Monoclinic WIrRh from first principles

The starting structure is a calculated one from the Alexandria database (agm005624214).

Method
r2SCAN: meta-GGA DFT (our DFT code), gave the structure
HSE06: hybrid DFT (our DFT code), at the r2SCAN geometry
PBEsol: plane-wave DFT (our DFT code), relaxed for itself
MACE-MPA-0: machine-learned potential, relaxed for itself

Computing times, on virtual CPUs of a shared AMD EPYC server
Method | k-points | One run
r2SCAN (our DFT code) | 9×8×9 | 1.7 min on 1 CPU
r2SCAN (VASP) | 9×8×9 | not given
PBEsol (our DFT code) | 9×8×9 | 48 s on 1 CPU
mBEEF (VASP) | 9×8×9 | not given
r2SCAN+SOC (our DFT code) | 9×8×9 | 1.7 min on 8 CPUs
HISS (our DFT code) | 9×8×9 | 52 s on 8 CPUs
HSE06 (our DFT code) | 9×8×9 | 46 s on 8 CPUs
MACE-MPA-0 | n/a | under 1 s on 1 CPU
One run is the wall time to compute the 6-atom cell from scratch, at fixed geometry with those k-points, plus any analysis of its bands, orbitals and charges, which differs between methods.

HSE06 tends to make a metal's bands too wide and its moments too large, so a GGA is often nearer to measurement. The density of states is a broadened average over interpolated bands, and can be 20% or more from the value at the Fermi level itself.

Structure
The crystal is monoclinic, P21/m (No. 11), with a = 4.774 Å, b = 4.354 Å, c = 4.793 Å, β = 119.5°. Its sites are Rh 2e (0.508, 1/4, 0.165); W 2e (0.172, 3/4, 0.177); Ir 2e (0.169, 1/4, 0.504).

Properties
Property | r2SCAN | HSE06 | PBEsol | MACE-MPA-0
Formation energy (eV/atom) | −0.272 | n/a | −0.285 | −0.267
Volume per atom (Å³) | 14.45 | n/a | 14.29 | 14.68
Bulk modulus (GPa) | n/a | n/a | 347 | 368
Density of states at E_F (states/eV per atom) | 0.64 | 0.48 | 0.69 | n/a
Shear modulus (GPa) | n/a | n/a | 182 | 170
Debye temperature from elasticity (K) | n/a | n/a | 428 | 417
Highest phonon at Γ (cm⁻¹) | n/a | n/a | 240 | 192

It has no band gap in r2SCAN, and the states at the Fermi level are mainly Rh d, W d and Ir d. It has none in HISS or HSE06 either.

Stability
At 0 K, PBEsol finds no imaginary vibration at the zone centre.